Relaxed structures: SrI2

Sheets with different numbers of (0001) layers were taken from layered SrI2, stacked as in the bulk. Each sheet stands free in vacuum, and its atoms and in-plane lattice relaxed.

SrI2 (R-3m), relaxed in LDA (VASP):
{"group": "R-3m", "cell": {"a": 4.651, "c": 40.354}, "sites": [["I", "6c", 0, 0, 0.2059], ["I", "6c", 0, 0, 0.3725], ["Sr", "6c", 0, 0, 0.0834]]}

SrI2 (R-3m), relaxed in r2SCAN+D4 (our DFT code):
{"group": "R-3m", "cell": {"a": 4.781, "c": 42.317}, "sites": [["I", "6c", 0, 0, 0.2076], ["I", "6c", 0, 0, 0.3743], ["Sr", "6c", 0, 0, 0.0834]]}

A sheet of SrI2 (R-3m), 1 layer, relaxed in HSE06+D3 (VASP):
3
Lattice="4.7891 0 0 -2.3946 4.1475 0 0 0 16.6516" pbc="T T F"
I 2.395 1.383 6.531
Sr 0 0 8.327
I 0 2.765 10.122

A sheet of SrI2 (R-3m), 1 layer, relaxed in rVV10 (our DFT code):
3
Lattice="4.7433 0 0 -2.3716 4.1078 0 0 0 16.6516" pbc="T T F"
I 2.372 1.369 6.482
Sr 0 0 8.327
I 0 2.739 10.171

A sheet of SrI2 (R-3m), 1 layer, relaxed in r2SCAN+D3(BJ) (our DFT code):
3
Lattice="4.7605 0 0 -2.3803 4.1227 0 0 0 16.6516" pbc="T T F"
I 2.38 1.374 6.516
Sr 0 0 8.327
I 0 2.748 10.137

A sheet of SrI2 (R-3m), 1 layer, relaxed in LDA (VASP):
3
Lattice="4.6306 0 0 -2.3153 4.0102 0 0 0 16.6516" pbc="T T F"
I 2.315 1.337 6.536
Sr 0 0 8.327
I 0 2.673 10.118

A sheet of SrI2 (R-3m), 1 layer, relaxed in r2SCAN+D4 (our DFT code):
3
Lattice="4.7744 0 0 -2.3872 4.1348 0 0 0 16.6516" pbc="T T F"
I 2.387 1.378 6.522
Sr 0 0 8.327
I 0 2.757 10.131

A sheet of SrI2 (R-3m), 2 layers, relaxed in HSE06+D3 (VASP):
6
Lattice="4.8018 0 0 -2.4009 4.1584 0 0 0 23.5271" pbc="T T F"
I 2.401 1.386 6.407
Sr 0 0 8.192
I 0 2.772 9.97
I 0 0 13.557
Sr 0 2.772 15.335
I 2.401 1.386 17.12

A sheet of SrI2 (R-3m), 2 layers, relaxed in rVV10 (our DFT code):
6
Lattice="4.7548 0 0 -2.3774 4.1178 0 0 0 23.5271" pbc="T T F"
I 2.377 1.373 6.472
Sr 0 0 8.308
I 0 2.745 10.14
I 0 0 13.387
Sr 0 2.745 15.219
I 2.377 1.373 17.055

A sheet of SrI2 (R-3m), 2 layers, relaxed in r2SCAN+D3(BJ) (our DFT code):
6
Lattice="4.7699 0 0 -2.385 4.1309 0 0 0 23.5271" pbc="T T F"
I 2.385 1.377 6.473
Sr 0 0 8.275
I 0 2.754 10.07
I 0 0 13.457
Sr 0 2.754 15.252
I 2.385 1.377 17.054

A sheet of SrI2 (R-3m), 2 layers, relaxed in LDA (VASP):
6
Lattice="4.6448 0 0 -2.3224 4.0225 0 0 0 23.5271" pbc="T T F"
I 2.322 1.341 6.607
Sr 0 0 8.391
I 0 2.682 10.176
I 0 0 13.351
Sr 0 2.682 15.136
I 2.322 1.341 16.92

A sheet of SrI2 (R-3m), 2 layers, relaxed in r2SCAN+D4 (our DFT code):
6
Lattice="4.7802 0 0 -2.3901 4.1397 0 0 0 23.5271" pbc="T T F"
I 2.39 1.38 6.429
Sr 0 0 8.229
I 0 2.76 10.025
I 0 0 13.503
Sr 0 2.76 15.298
I 2.39 1.38 17.098

A sheet of SrI2 (R-3m), 3 layers, relaxed in HSE06+D3 (VASP):
9
Lattice="4.804 0 0 -2.402 4.1604 0 0 0 30.3862" pbc="T T F"
I 2.402 1.387 6.311
Sr 0 0 8.096
I 0 2.774 9.871
I 0 0 13.433
Sr 0 2.774 15.206
I 2.402 1.387 16.98
I 0 0 20.51
Sr 0 2.774 22.287
I 2.402 1.387 24.071

A sheet of SrI2 (R-3m), 3 layers, relaxed in rVV10 (our DFT code):
9
Lattice="4.7557 0 0 -2.3779 4.1186 0 0 0 30.3862" pbc="T T F"
I 2.378 1.373 6.473
Sr 0 0 8.308
I 0 2.746 10.139
I 0 0 13.372
Sr 0 2.746 15.199
I 2.378 1.373 17.031
I 0 0 20.246
Sr 0 2.746 22.081
I 2.378 1.373 23.916

A sheet of SrI2 (R-3m), 3 layers, relaxed in r2SCAN+D3(BJ) (our DFT code):
9
Lattice="4.7623 0 0 -2.3812 4.1243 0 0 0 30.3862" pbc="T T F"
I 2.381 1.375 6.384
Sr 0 0 8.192
I 0 2.75 9.993
I 0 0 13.397
Sr 0 2.75 15.195
I 2.381 1.375 16.996
I 0 0 20.397
Sr 0 2.75 22.201
I 2.381 1.375 24.009

A sheet of SrI2 (R-3m), 3 layers, relaxed in LDA (VASP):
9
Lattice="4.6432 0 0 -2.3216 4.0212 0 0 0 30.3862" pbc="T T F"
I 2.322 1.34 6.669
Sr 0 0 8.453
I 0 2.681 10.238
I 0 0 13.412
Sr 0 2.681 15.197
I 2.322 1.34 16.986
I 0 0 20.149
Sr 0 2.681 21.939
I 2.322 1.34 23.723

A sheet of SrI2 (R-3m), 3 layers, relaxed in r2SCAN+D4 (our DFT code):
9
Lattice="4.7781 0 0 -2.3891 4.138 0 0 0 30.3862" pbc="T T F"
I 2.389 1.379 6.331
Sr 0 0 8.132
I 0 2.759 9.928
I 0 0 13.4
Sr 0 2.759 15.195
I 2.389 1.379 16.993
I 0 0 20.462
Sr 0 2.759 22.262
I 2.389 1.379 24.062
